Trigonal NaLaOSe from first principles

The starting structure is that of SrO (Fm-3m), with half of the O replaced by Se and Sr replaced by equal parts of Na and La in one ordered arrangement.

Method
We optimised the atoms and lattice with plane-wave PBE in our DFT code, keeping the symmetry. We then ran the hybrid HSE06@PBE (GPAW) and r2SCAN (VASP) on the result. For comparison we relaxed it with the machine-learned potential SevenNet-0+D3(BJ).

Computing times, on virtual CPUs of a shared Intel Xeon (Granite Rapids) server
Method | k-points | One run
PBE (our DFT code) | 8×8×8 | 42 s on 1 CPU
r2SCAN (VASP) | 8×8×8 | not given
HSE06@PBE (GPAW) | 5×5×5 | not given
SevenNet-0+D3(BJ) | n/a | under 1 s on 1 CPU
One run is the wall time to compute the 4-atom cell from scratch, at fixed geometry with those k-points, plus any analysis of its bands, orbitals and charges, which differs between methods.

Structure
The crystal is trigonal (R3m). Its primitive cell in extended XYZ format, in Å:
4
Lattice="-4.0074 0 0 2.0037 -3.4705 0 2.0037 1.1568 6.507" pbc="T T T"
O 0 -2.314 6.059
Na 0 -2.314 1.698
Se 2.004 -1.157 3.273
La 0 0 5.236

Na has 3 Se at 2.80 Å; La has 3 O at 2.46 and 3 Se at 3.03 Å.

Properties
Property | Method and value
Band gap (eV) | PBE gives 2.08, HSE06@PBE gives 3.00, r2SCAN gives 2.58
Formation energy (eV/atom) | PBE gives −2.114, SevenNet-0+D3(BJ) gives −2.209
Volume per atom (Å³) | PBE gives 22.62, SevenNet-0+D3(BJ) gives 21.15
Harmonic-mean electron mass (m_e) | PBE gives 0.435, r2SCAN gives 0.513
Highest TO phonon at Γ (cm⁻¹) | PBE gives 295, SevenNet-0+D3(BJ) gives 285

In PBE the gap is direct; the valence edge is mainly Se p.

Stability
At 0 K, PBE finds it unstable against strain.